Trigonal BAl6N6Sb from first principles

BAl6N6Sb was derived from GaAl6P6Sb (R3m; itself made from AlP by substitution) by replacing Ga by B, then replacing P by N.

r2SCAN: meta-GGA DFT (VASP), gave the structure
PBEsol: plane-wave DFT (VASP), relaxed for itself
MACE-MPA-0: machine-learned potential, relaxed for itself

Computing times, on virtual CPUs of a shared Intel Xeon server
Method | k-points | One run
r2SCAN (VASP) | 11×11×11 | 3.3 min on 12 CPUs
PBEsol (VASP) | 11×11×11 | 2.3 min on 6 CPUs
MS-B86bl (VASP) | 11×11×11 | 5 min on 6 CPUs
HSE06 (VASP) | 6×6×6 | 86 min on 16 CPUs
MACE-MPA-0 | n/a | 1.1 s on 1 CPU
One run is the wall time to compute the 14-atom cell from scratch, at fixed geometry with those k-points, plus any analysis of its bands, orbitals and charges, which differs between methods.

An atom moved by 1.1 Å as the cell relaxed, so its bonds may not be those that it was built with. A machine-learned potential finds that this structure, once disturbed, distorts and gains at least 86 meV per atom. The density of states is a broadened average over interpolated bands, and can be 20% or more from the value at the Fermi level itself.

The crystal is trigonal (R3m). Its primitive cell in POSCAR format:
BAl6N6Sb
1.0
1.5145 2.6231 0
-1.5145 2.6231 0
0 -1.7488 21.088
Al N B Sb
6 6 1 1
Direct
0.993 0.993 0.9789
0.2862 0.2862 0.8586
0.5794 0.5794 0.7381
0.1733 0.1733 0.52
0.4068 0.4068 0.2203
0.6998 0.6998 0.0993
0.3159 0.3159 0.9477
0.6091 0.6091 0.8272
0.9026 0.9026 0.7078
0.2036 0.2036 0.6109
0.7295 0.7295 0.1885
0.0227 0.0227 0.0681
0.8785 0.8785 0.6356
0.4497 0.4497 0.349

Property | Method and value
Formation energy (eV/atom) | r2SCAN gives −1.137, PBEsol gives −1.036, MACE-MPA-0 gives −0.977
Volume per atom (Å³) | r2SCAN gives 11.97, PBEsol gives 11.64, MACE-MPA-0 gives 11.71
Density of states within 0.4 eV of E_F (states/eV per atom) | r2SCAN gives 0.07, PBEsol gives 0.07

It has no band gap in r2SCAN.

At 0 K, MACE-MPA-0 finds it unstable against strain.